Relaxed structures: NaCuB2Te4

Hydrostatic pressure was applied to NaCuB2Te4. The atoms and the lattice relaxed at each pressure.

NaCuB2Te4 (I422), unstable to distortion according to a learned potential, relaxed in PBEsol (VASP):
{"group": "I422", "cell": {"a": 7.556, "c": 5.987}, "sites": [["B", "4c", 0, 0.5, 0], ["Cu", "2a", 0, 0, 0], ["Na", "2b", 0, 0, 0.5], ["Te", "8j", 0.161, 0.339, 0.25]]}

NaCuB2Te4 (I422), at 2 GPa, relaxed in PBEsol (VASP):
{"group": "I422", "cell": {"a": 7.428, "c": 5.933}, "sites": [["B", "4c", 0, 0.5, 0], ["Cu", "2a", 0, 0, 0], ["Na", "2b", 0, 0, 0.5], ["Te", "8j", 0.1637, 0.3363, 0.25]]}

NaCuB2Te4 (I422), at 4 GPa, relaxed in PBEsol (VASP):
{"group": "I422", "cell": {"a": 7.326, "c": 5.887}, "sites": [["B", "4c", 0, 0.5, 0], ["Cu", "2a", 0, 0, 0], ["Na", "2b", 0, 0, 0.5], ["Te", "8j", 0.1659, 0.3341, 0.25]]}

NaCuB2Te4 (I422), at 8 GPa, relaxed in PBEsol (VASP):
{"group": "I422", "cell": {"a": 7.168, "c": 5.813}, "sites": [["B", "4c", 0, 0.5, 0], ["Cu", "2a", 0, 0, 0], ["Na", "2b", 0, 0, 0.5], ["Te", "8j", 0.1692, 0.3308, 0.25]]}
